TiMo2PtTe8 (Pmm2)

This crystal was derived from TiMo2ReTe8 (Pmm2; itself made from MoTe2 by substitution) by replacing Re by Pt.

Method
rev-vdW-DF2: plane-wave DFT (VASP), gave the structure
r2SCAN: meta-GGA DFT (GPAW), at the rev-vdW-DF2 geometry

Computing times, on virtual CPUs of a shared server
Method | k-points | One run
rev-vdW-DF2 (VASP) | 10×3×6 | not given
r2SCAN (GPAW) | 10×3×6 | 6.8 min on 8 CPUs
One run is the wall time to compute the 12-atom cell from scratch, at fixed geometry with those k-points, plus any analysis of its bands, orbitals and charges, which differs between methods.

The density of states is a broadened average over interpolated bands, and can be 20% or more from the value at the Fermi level itself.

Properties
Property | Method and value
Formation energy (eV/atom) | rev-vdW-DF2 gives −0.322
Volume per atom (Å³) | rev-vdW-DF2 gives 25.80
Density of states within 0.4 eV of E_F (states/eV per atom) | rev-vdW-DF2 gives 0.27, r2SCAN gives 0.23

It has no band gap in rev-vdW-DF2.

Structure
The crystal is orthorhombic, Pmm2 (No. 25), with a = 3.616 Å, b = 13.927 Å, c = 6.147 Å. Its sites are Ti 1b (0, 1/2, 0.711); Mo 1c (1/2, 0, 0.834), 1a (0, 0, 0.332); Te 2h (1/2, 0.3605, 0.821), 2h (1/2, 0.1294, 0.168), 2g (0, 0.3816, 0.340), 2g (0, 0.1288, 2/3); Pt 1d (1/2, 1/2, 0.131).